Relaxed structures: Hf2Zr2Se5Te3

One point defect at a time was put into Hf2Zr2Se5Te3: Se vacancy (site 5 of 5); Hf-on-Zr antisite (site 1 of 2). The perfect cell has 36 atoms. Its lattice was held, and the atoms relaxed.

Hf2Zr2Se5Te3 (P3m1), relaxed in r2SCAN+D3(BJ) (VASP):
{"group": "P3m1", "cell": {"a": 3.836, "c": 25.728}, "sites": [["Hf", "1a", 0, 0, 0.0057], ["Hf", "1a", 0, 0, 0.4959], ["Se", "1b", "1/3", "2/3", 0.0628], ["Se", "1b", "1/3", "2/3", 0.3181], ["Se", "1b", "1/3", "2/3", 0.5548], ["Se", "1b", "1/3", "2/3", 0.8112], ["Se", "1c", "2/3", "1/3", 0.4371], ["Te", "1c", "2/3", "1/3", 0.187], ["Te", "1c", "2/3", "1/3", 0.68], ["Te", "1c", "2/3", "1/3", 0.9344], ["Zr", "1a", 0, 0, 0.2601], ["Zr", "1a", 0, 0, 0.753]]}

Hf2Zr2Se5Te3 (P3m1), relaxed in rev-vdW-DF2 (VASP):
{"group": "P3m1", "cell": {"a": 3.809, "c": 25.629}, "sites": [["Hf", "1a", 0, 0, 0.0056], ["Hf", "1a", 0, 0, 0.4963], ["Se", "1b", "1/3", "2/3", 0.0642], ["Se", "1b", "1/3", "2/3", 0.3194], ["Se", "1b", "1/3", "2/3", 0.5568], ["Se", "1b", "1/3", "2/3", 0.8126], ["Se", "1c", "2/3", "1/3", 0.4358], ["Te", "1c", "2/3", "1/3", 0.1855], ["Te", "1c", "2/3", "1/3", 0.6784], ["Te", "1c", "2/3", "1/3", 0.9325], ["Zr", "1a", 0, 0, 0.26], ["Zr", "1a", 0, 0, 0.7529]]}

A neutral Se vacancy (site 5 of 5) in Hf2Zr2Se5Te3 (P3m1), 36-atom cell, relaxed in r2SCAN+D3(BJ) (VASP):
{"group": "P31m", "cell": {"a": 6.643, "c": 25.728}, "sites": [["Hf", "3c", 0, 0.3333, 0.5035], ["Hf", "3c", 0, 0.3825, 0.9986], ["Se", "1a", 0, 0, 0.1885], ["Se", "1a", 0, 0, 0.4445], ["Se", "1a", 0, 0, 0.6817], ["Se", "2b", "1/3", "2/3", 0.1878], ["Se", "2b", "1/3", "2/3", 0.4445], ["Se", "2b", "1/3", "2/3", 0.6817], ["Se", "2b", "1/3", "2/3", 0.9357], ["Se", "3c", 0, 0.6667, 0.5623], ["Te", "3c", 0, 0.6668, 0.3195], ["Te", "3c", 0, 0.6678, 0.8129], ["Te", "3c", 0, 0.6908, 0.0664], ["Zr", "3c", 0, 0.3336, 0.7398], ["Zr", "3c", 0, 0.3339, 0.2469]]}

A neutral Se vacancy (site 5 of 5) in Hf2Zr2Se5Te3 (P3m1), 36-atom cell, relaxed in rev-vdW-DF2 (VASP):
{"group": "P31m", "cell": {"a": 6.597, "c": 25.629}, "sites": [["Hf", "3c", 0, 0.3334, 0.5029], ["Hf", "3c", 0, 0.3777, 0.9989], ["Se", "1a", 0, 0, 0.1874], ["Se", "1a", 0, 0, 0.4423], ["Se", "1a", 0, 0, 0.68], ["Se", "2b", "1/3", "2/3", 0.1866], ["Se", "2b", "1/3", "2/3", 0.4423], ["Se", "2b", "1/3", "2/3", 0.68], ["Se", "2b", "1/3", "2/3", 0.9347], ["Se", "3c", 0, 0.6667, 0.5634], ["Te", "3c", 0, 0.6669, 0.3212], ["Te", "3c", 0, 0.6679, 0.814], ["Te", "3c", 0, 0.6871, 0.0688], ["Zr", "3c", 0, 0.3337, 0.7394], ["Zr", "3c", 0, 0.334, 0.2472]]}

A neutral Hf-on-Zr antisite (site 1 of 2) in Hf2Zr2Se5Te3 (P3m1), 36-atom cell, relaxed in r2SCAN+D3(BJ) (VASP):
{"group": "P31m", "cell": {"a": 6.643, "c": 25.728}, "sites": [["Hf", "1a", 0, 0, 0.2475], ["Hf", "1a", 0, 0, 0.5039], ["Hf", "1a", 0, 0, 0.9944], ["Hf", "2b", "1/3", "2/3", 0.5039], ["Hf", "2b", "1/3", "2/3", 0.9943], ["Se", "3c", 0, 0.3333, 0.5628], ["Se", "3c", 0, 0.6666, 0.445], ["Se", "3c", 0, 0.6667, 0.6818], ["Se", "3c", 0, 0.6667, 0.9373], ["Se", "3c", 0, 0.6712, 0.1894], ["Te", "3c", 0, 0.3317, 0.3197], ["Te", "3c", 0, 0.3333, 0.8129], ["Te", "3c", 0, 0.3334, 0.0657], ["Zr", "1a", 0, 0, 0.7399], ["Zr", "2b", "1/3", "2/3", 0.2471], ["Zr", "2b", "1/3", "2/3", 0.7399]]}

A neutral Hf-on-Zr antisite (site 1 of 2) in Hf2Zr2Se5Te3 (P3m1), 36-atom cell, relaxed in rev-vdW-DF2 (VASP):
{"group": "P31m", "cell": {"a": 6.597, "c": 25.629}, "sites": [["Hf", "1a", 0, 0, 0.2474], ["Hf", "1a", 0, 0, 0.5036], ["Hf", "1a", 0, 0, 0.9944], ["Hf", "2b", "1/3", "2/3", 0.5037], ["Hf", "2b", "1/3", "2/3", 0.9944], ["Se", "3c", 0, 0.3333, 0.5641], ["Se", "3c", 0, 0.6666, 0.4431], ["Se", "3c", 0, "2/3", 0.6806], ["Se", "3c", 0, 0.6667, 0.9357], ["Se", "3c", 0, 0.6704, 0.188], ["Te", "3c", 0, 0.3318, 0.3213], ["Te", "3c", 0, "1/3", 0.8145], ["Te", "3c", 0, 0.3334, 0.0674], ["Zr", "1a", 0, 0, 0.74], ["Zr", "2b", "1/3", "2/3", 0.2472], ["Zr", "2b", "1/3", "2/3", 0.74]]}
